Relaxed structures: HfZrSe2Te2

Sheets with different numbers of (100) layers were taken from layered HfZrSe2Te2, stacked as in the bulk. Indices refer to the conventional cell of the ordered crystal (C2/m). Each sheet stands free in vacuum, and its atoms and in-plane lattice relaxed.

HfZrSe2Te2 (C2/m), relaxed in PBE+D3(BJ) (GPAW):
{"group": "C2/m", "cell": {"a": 14.233, "b": 3.761, "c": 6.596, "beta": 115.61}, "sites": [["Hf", "2d", 0, 0.5, 0.5], ["Se", "4i", 0.1209, 0, 0.7796], ["Te", "4i", 0.1454, 0.5, 0.3036], ["Zr", "2a", 0, 0, 0]]}

A sheet of HfZrSe2Te2 (C2/m), 1 layer, relaxed in PBE+D3(BJ) (GPAW):
6
Lattice="6.6272 0 0 0 3.7586 0 0 0 16.7411" pbc="T T F"
Te 5.498 1.879 6.484
Se 2.202 0 6.826
Zr 0 0 8.371
Hf 3.314 1.879 8.371
Se 4.425 0 9.915
Te 1.129 1.879 10.257

A sheet of HfZrSe2Te2 (C2/m), 2 layers, relaxed in PBE+D3(BJ) (GPAW):
12
Lattice="6.6094 0 0 0 3.7605 0 0 0 23.1787" pbc="T T F"
Te 5.493 1.88 6.469
Se 2.218 0 6.825
Zr 0.013 0 8.361
Hf 3.328 1.88 8.366
Se 4.43 0 9.922
Te 1.12 1.88 10.223
Te 2.42 0 12.956
Se 5.72 1.88 13.256
Hf 0.212 0 14.813
Zr 3.526 1.88 14.818
Se 1.321 1.88 16.353
Te 4.656 0 16.71
